Relaxed structures: Li2TaNbO6

One point defect at a time was put into Li2TaNbO6: Li vacancy (site 2 of 2); Nb-on-Ta antisite. The perfect cell has 40 atoms. Its lattice was held, and the atoms relaxed.

A neutral Li vacancy (site 2 of 2) in Li2TaNbO6 (R3), 40-atom cell, spin-polarized, relaxed in PBE (Quantum ESPRESSO):
{"group": "R3", "cell": {"a": 10.369, "c": 13.948}, "sites": [["Li", "3a", 0, 0, 0.7223], ["Li", "9b", 0.1673, 0.832, 0.5478], ["Li", "9b", 0.1678, 0.83, 0.0509], ["Nb", "3a", 0, 0, 0.9999], ["Nb", "9b", 0.1663, 0.8315, 0.3328], ["O", "9b", 0.0233, 0.6699, 0.4335], ["O", "9b", 0.0251, 0.8563, 0.9294], ["O", "9b", 0.0252, 0.3567, 0.9308], ["O", "9b", 0.0253, 0.1717, 0.4327], ["O", "9b", 0.1374, 0.6758, 0.9353], ["O", "9b", 0.1469, 0.4753, 0.4337], ["O", "9b", 0.1604, 0.1416, 0.5994], ["O", "9b", 0.1655, 0.0182, 0.0936], ["Ta", "3a", 0, 0, 0.4995], ["Ta", "9b", 0.1681, 0.3382, 0.8328]]}
